Crystal record: GaSc5N6 (Amm2)

GaSc5N6 was derived from GaAl5N6 (Amm2; itself made from AlN by substitution) by replacing Al by Sc.

How was it computed?
We optimised the atoms and lattice with plane-wave r2SCAN in VASP, keeping the symmetry. For comparison we relaxed it with PBEsol (VASP) and the machine-learned potential PET-MAD-S 1.6.

Computing times, on virtual CPUs of a shared Intel Xeon server
Method | k-points | One run
r2SCAN (VASP) | 8×6×8 | 4 min on 8 CPUs
PBEsol (VASP) | 8×6×8 | 2.9 min on 4 CPUs
LAK (VASP) | 8×6×8 | 9.2 min on 4 CPUs
PET-MAD-S 1.6 | n/a | under 1 s on 1 CPU
One run is the wall time to compute the 12-atom cell from scratch, at fixed geometry with those k-points, plus any analysis of its bands, orbitals and charges, which differs between methods.

Where are the atoms?
data_GaSc5N6
_symmetry_space_group_name_H-M 'Amm2'
_symmetry_Int_Tables_number 38
_cell_length_a 4.498
_cell_length_b 3.643
_cell_length_c 19.177
_cell_angle_alpha 90
_cell_angle_beta 90
_cell_angle_gamma 90
loop_
_atom_site_label
_atom_site_fract_x
_atom_site_fract_y
_atom_site_fract_z
N1 0 0 0.8884
N2 0.5 0 0.4462
N3 0 0 0.217
N4 0.5 0 0.7765
N5 0 0 0.5605
N6 0.5 0 0.1109
Sc1 0.5 0 0.8883
Sc2 0 0 0.4469
Sc3 0.5 0 0.2186
Sc4 0 0 0.7758
Sc5 0.5 0 0.5585
Ga1 0 0 0.1123

What does the calculation predict?
Band gap (eV): r2SCAN gives 1.14, PBEsol gives 0.66
Formation energy (eV/atom): r2SCAN gives −1.780, PBEsol gives −1.656, PET-MAD-S 1.6 gives −1.798
Volume per atom (Å³): r2SCAN gives 13.09, PBEsol gives 12.84, PET-MAD-S 1.6 gives 12.96
Harmonic-mean electron mass (m_e): r2SCAN gives 0.523, PBEsol gives 0.469

In r2SCAN the gap is indirect; the valence edge is mainly N p; the conduction edge is mainly Sc d.

What is known of its stability?
At 0 K, PET-MAD-S 1.6 finds it unstable, with imaginary vibration at the zone centre (down to 50i cm⁻¹).